Crystal record: In8Bi2AsP3 (Pm)

In8Bi2AsP3 was derived from Sn4BiP2 (R-3m) by replacing 25% of the P by As in an ordered pattern, then replacing Sn by In.

r2SCAN: meta-GGA DFT (our DFT code), gave the structure
PBEsol: plane-wave DFT (our DFT code), relaxed for itself
HSEsol+SOC: hybrid DFT (our DFT code), at the r2SCAN geometry

Computing times, on virtual CPUs of a shared AMD EPYC server
Method | k-points | One run
r2SCAN (our DFT code) | 8×5×3 | 4 min on 1 CPU
r2SCAN (VASP) | 8×5×3 | not given
PBEsol (our DFT code) | 8×5×3 | 2.7 min on 1 CPU
SCAN+rVV10 (VASP) | 8×5×3 | not given
r2SCAN+rVV10 (our DFT code) | 8×5×3 | 74 s on 2 CPUs
HSEsol+SOC (our DFT code) | 8×5×3 | 10 min on 16 CPUs
HSE06 (our DFT code) | 8×5×3 | 2.2 min on 8 CPUs
One run is the wall time to compute the 14-atom cell from scratch, at fixed geometry with those k-points, plus any analysis of its bands, orbitals and charges, which differs between methods.

The formation energy's elemental references include orthorhombic P. HSEsol+SOC tends to make a metal's bands too wide and its moments too large, so a GGA is often nearer to measurement. HSEsol is HSE06's screened hybrid on PBEsol in place of PBE. The density of states is a broadened average over interpolated bands, and can be 20% or more from the value at the Fermi level itself. The k-mesh alone can make changes of about 3% in the density of states, so its trend here is hardly resolved.

Property | Method and value
Formation energy (eV/atom) | r2SCAN gives −0.094, PBEsol gives −0.036
Volume per atom (Å³) | r2SCAN gives 25.17, PBEsol gives 24.52
Density of states within 0.4 eV of E_F (states/eV per atom) | r2SCAN gives 0.34, PBEsol gives 0.37, HSEsol+SOC gives 0.29

It has no band gap in r2SCAN. It has none in HSEsol+SOC or HSE06 either. The machine-learned potential MACE-MPA-0 has no result, as it relaxes the crystal to another structure.

data_In8Bi2AsP3
_symmetry_space_group_name_H-M 'Pm'
_symmetry_Int_Tables_number 6
_cell_length_a 6.979
_cell_length_b 3.994
_cell_length_c 12.844
_cell_angle_alpha 90
_cell_angle_beta 100.28
_cell_angle_gamma 90
loop_
_atom_site_label
_atom_site_fract_x
_atom_site_fract_y
_atom_site_fract_z
As1 0.9307 0.5 0.2902
P1 0.4299 0 0.2898
P2 0.5695 0 0.7119
P3 0.07 0.5 0.7093
In1 0.1482 0 0.416
In2 0.6321 0.5 0.4135
In3 0.3631 0.5 0.5901
In4 0.8597 0 0.5879
In5 0.2715 0 0.8248
In6 0.7767 0.5 0.8257
In7 0.2309 0.5 0.1723
In8 0.718 0 0.1704
Bi1 0.0001 0 0.9991
Bi2 0.4997 0.5 0.9989